Relaxed structures: Sr2Ca4SeTe5

Superlattices of Sr2Ca4SeTe5 and Ba2Ca4SeTe5 were built with (001) interfaces. Each has n planes of Sr and then n of Ba, and n was varied. Indices refer to the conventional cell of the ordered crystal (C2/m). Each stands free: its atoms and lattice relaxed, so the two kinds of layer share one in-plane lattice. The two pure crystals are given unstrained, in the same structure.

BaSrCa4SeTe5 (Cm), 1 + 1 superlattice, relaxed in PBEsol (Quantum ESPRESSO):
{"group": "Cm", "cell": {"a": 7.836, "b": 13.569, "c": 7.829, "beta": 109.63}, "sites": [["Ba", "2a", 0.2593, 0, 0.7453], ["Ca", "4b", 0.2434, 0.3387, 0.7444], ["Ca", "4b", 0.2573, 0.1584, 0.2548], ["Se", "2a", 0.0055, 0.5, 0.4952], ["Sr", "2a", 0.2405, 0.5, 0.2559], ["Te", "2a", 0.4931, 0.5, 0.0039], ["Te", "4b", 0.0062, 0.3197, 0.0053], ["Te", "4b", 0.4939, 0.3224, 0.4954]]}

BaSrCa4SeTe5 (Cm), 1 + 1 superlattice, relaxed in r2SCAN (VASP):
{"group": "Cm", "cell": {"a": 7.955, "b": 13.779, "c": 7.948, "beta": 109.6}, "sites": [["Ba", "2a", 0.2409, 0.5, 0.2557], ["Ca", "4b", 0.2431, 0.3406, 0.7458], ["Ca", "4b", 0.2562, 0.1615, 0.255], ["Se", "2a", 0.4948, 0, 0.505], ["Sr", "2a", 0.2592, 0, 0.7435], ["Te", "2a", 0.0062, 0, 0.9959], ["Te", "4b", 0.0059, 0.1775, 0.504], ["Te", "4b", 0.4942, 0.1792, 0.9952]]}

BaSrCa4SeTe5 (C2/m), 2 + 2 superlattice, relaxed in PBEsol (Quantum ESPRESSO):
{"group": "C2/m", "cell": {"a": 7.837, "b": 13.566, "c": 14.973, "beta": 99.88}, "sites": [["Ba", "4i", 0.1332, 0, 0.8752], ["Ca", "8j", 0.1205, 0.3404, 0.8752], ["Ca", "8j", 0.1207, 0.1601, 0.38], ["Se", "2b", 0, 0.5, 0], ["Se", "2c", 0, 0, 0.5], ["Sr", "4i", 0.1405, 0.5, 0.38], ["Te", "4g", 0, 0.1817, 0], ["Te", "4h", 0, 0.3266, 0.5], ["Te", "4i", 0.2396, 0.5, 0.745], ["Te", "8j", 0.248, 0.3198, 0.2547]]}

BaSrCa4SeTe5 (C2/m), 2 + 2 superlattice, relaxed in r2SCAN (VASP):
{"group": "C2/m", "cell": {"a": 7.956, "b": 13.779, "c": 15.204, "beta": 99.9}, "sites": [["Ba", "4i", 0.1339, 0, 0.8758], ["Ca", "8j", 0.1204, 0.3397, 0.875], ["Ca", "8j", 0.121, 0.1606, 0.3796], ["Se", "2b", 0, 0.5, 0], ["Se", "2c", 0, 0, 0.5], ["Sr", "4i", 0.14, 0.5, 0.3802], ["Te", "4g", 0, 0.1815, 0], ["Te", "4h", 0, 0.3266, 0.5], ["Te", "4i", 0.2403, 0.5, 0.7456], ["Te", "8j", 0.2482, 0.3209, 0.2546]]}

Ba2Ca4SeTe5 (C2/m), relaxed in PBEsol (Quantum ESPRESSO):
{"group": "C2/m", "cell": {"a": 7.926, "b": 13.7, "c": 7.921, "beta": 110.01}, "sites": [["Ba", "4i", 0.2409, 0.5, 0.2555], ["Ca", "8j", 0.2435, 0.3403, 0.7453], ["Se", "2d", 0, 0.5, 0.5], ["Te", "2a", 0, 0, 0], ["Te", "4g", 0, 0.3162, 0], ["Te", "4h", 0, 0.1813, 0.5]]}

Ba2Ca4SeTe5 (C2/m), relaxed in r2SCAN (VASP):
{"group": "C2/m", "cell": {"a": 8.043, "b": 13.916, "c": 8.038, "beta": 109.96}, "sites": [["Ba", "4i", 0.2411, 0.5, 0.2564], ["Ca", "8j", 0.244, 0.3395, 0.7459], ["Se", "2d", 0, 0.5, 0.5], ["Te", "2a", 0, 0, 0], ["Te", "4g", 0, 0.3173, 0], ["Te", "4h", 0, 0.1811, 0.5]]}
